Computed properties of BaSrHfSnO6 (Pmmm)

BaSrHfSnO6 was derived from BaSrHf2O6 (Cmmm; itself made from SrHfO3 by substitution) by replacing 50% of the Hf by Ti in an ordered pattern, then replacing Ti by Sn.

Structure relaxed by PBE in the program Quantum ESPRESSO. Also run on that structure: the hybrid HSE06 (VASP). Relaxed separately: the machine-learned potential SevenNet-0.

Computing times, on virtual CPUs of a shared server
Method | k-points | One run
PBE (Quantum ESPRESSO) | 6×6×8 | 3 min on 8 CPUs
TPSS (VASP) | 6×6×8 | not given
HSE06 (VASP) | 3×3×5 | not given
SevenNet-0 | n/a | under 1 s on 1 CPU
One run is the wall time to compute the 10-atom cell from scratch, at fixed geometry with those k-points, plus any analysis of its bands, orbitals and charges, which differs between methods.

A machine-learned potential finds that this structure, once disturbed, distorts and gains at least 6 meV per atom.

Method | Band gap (eV) | Formation energy (eV/atom) | Volume per atom (Å³)
PBE | 3.17 | −2.765 | 14.38
HSE06 | 4.77 | n/a | n/a
SevenNet-0 | n/a | −2.833 | 14.40

In PBE the gap is indirect; the valence edge is mainly O p.

At 0 K, SevenNet-0 finds it unstable, with imaginary vibration at the zone centre (down to 55i cm⁻¹).

The crystal is orthorhombic (Pmmm). Its primitive cell in extended XYZ format, in Å:
10
Lattice="4.1562 -4.1562 0 4.145 4.145 0 0 0 4.1728" pbc="T T T"
O 4.154 -2.051 2.086
O 2.105 -0.002 2.086
O 2.072 2.072 0
O 2.078 -2.078 0
O 6.196 -0.009 2.086
O 4.147 2.04 2.086
Sr 4.151 -0.006 0
Ba 0 0 0
Sn 2.072 2.072 2.086
Hf 2.078 -2.078 2.086

Hf has 6 O at 2.08 to 2.09 Å; Sn has 6 O at 2.07 to 2.09 Å.